Relaxed structures: WNi

Films of WNi with (110) faces were cut to different thicknesses. Each has the bulk's composition, and bare surfaces. Indices refer to the conventional cell of the ordered crystal (P4/mmm). On the cubic axes of the simpler crystal in which Ni and W aren't told apart, (110) is of the type {100}. The in-plane lattice was held at the bulk's, and all atoms relaxed.

The (110) surface of WNi (P4/mmm), 5.6 Å film, relaxed in PBEsol (VASP):
6
Lattice="3.6884 0 0 0 3.75 0 0 0 16.7501" pbc="T T F"
W 0 1.875 6.552
Ni 1.844 0 6.656
W 0 0 8.375
Ni 1.844 1.875 8.375
Ni 1.844 0 10.094
W 0 1.875 10.198

The (110) surface of WNi (P4/mmm), 7.5 Å film, relaxed in PBEsol (VASP):
8
Lattice="3.6884 0 0 0 3.75 0 0 0 18.6251" pbc="T T F"
W 0 1.875 6.563
Ni 1.844 0 6.654
W 0 0 8.317
Ni 1.844 1.875 8.393
Ni 1.844 0 10.232
W 0 1.875 10.309
Ni 1.844 1.875 11.971
W 0 0 12.062

The (110) surface of WNi (P4/mmm), 9.4 Å film, relaxed in PBEsol (VASP):
10
Lattice="3.6884 0 0 0 3.75 0 0 0 20.5002" pbc="T T F"
W 0 1.875 6.568
Ni 1.844 0 6.662
W 0 0 8.338
Ni 1.844 1.875 8.412
Ni 1.844 0 10.25
W 0 1.875 10.25
Ni 1.844 1.875 12.088
W 0 0 12.163
Ni 1.844 0 13.838
W 0 1.875 13.932
